Monoclinic Li4As3PSe8 from first principles

Li4As3PSe8 was modelled from LiAsSe2 (Cc) by relaxing it anew from a structure of space group P-1, then replacing 25% of the As by P in an ordered pattern.

How was it computed?
The geometry is from PBEsol (VASP, 520 eV cutoff) under symmetry constraints. Values from the machine-learned potential PET-OMat-S and r2SCAN (VASP) follow a separate relaxation.

Computing times, on virtual CPUs of a shared server
Method | k-points | One run
PBEsol (VASP) | 4×4×4 | 4.8 min on 1 CPU
r2SCAN (VASP) | 4×4×4 | 3.3 min on 2 CPUs
PET-OMat-S | n/a | under 1 s on 1 CPU
One run is the wall time to compute the 16-atom cell from scratch, at fixed geometry with those k-points, plus any analysis of its bands, orbitals and charges, which differs between methods.

The formation energy's elemental references include orthorhombic P.

Where are the atoms?
data_Li4As3PSe8
_symmetry_space_group_name_H-M 'Cm'
_symmetry_Int_Tables_number 8
_cell_length_a 13.124
_cell_length_b 7.647
_cell_length_c 7.641
_cell_angle_alpha 90
_cell_angle_beta 122.3
_cell_angle_gamma 90
loop_
_atom_site_label
_atom_site_fract_x
_atom_site_fract_y
_atom_site_fract_z
Li1 0.4985 0.2525 0.4954
Li2 0.0009 0.2493 0.0011
P1 0.7052 0 0.9178
As1 0.208 0 0.4308
As2 0.7936 0 0.565
As3 0.2933 0 0.0688
Se1 0.2487 0.2463 0.2526
Se2 0.2475 0.262 0.7583
Se3 0.9959 0 0.2472
Se4 0.5045 0 0.7535
Se5 0.504 0 0.2504
Se6 0.0043 0 0.7514

What does the calculation predict?
Band gap (eV): r2SCAN gives 0.38
Formation energy (eV/atom): PBEsol gives −0.541, PET-OMat-S gives −0.538
Volume per atom (Å³): PBEsol gives 20.26, PET-OMat-S gives 22.42, r2SCAN gives 22.24
Bulk modulus (GPa): PET-OMat-S gives 19

What is known of its stability?
At 0 K, PET-OMat-S finds no imaginary vibration at the zone centre.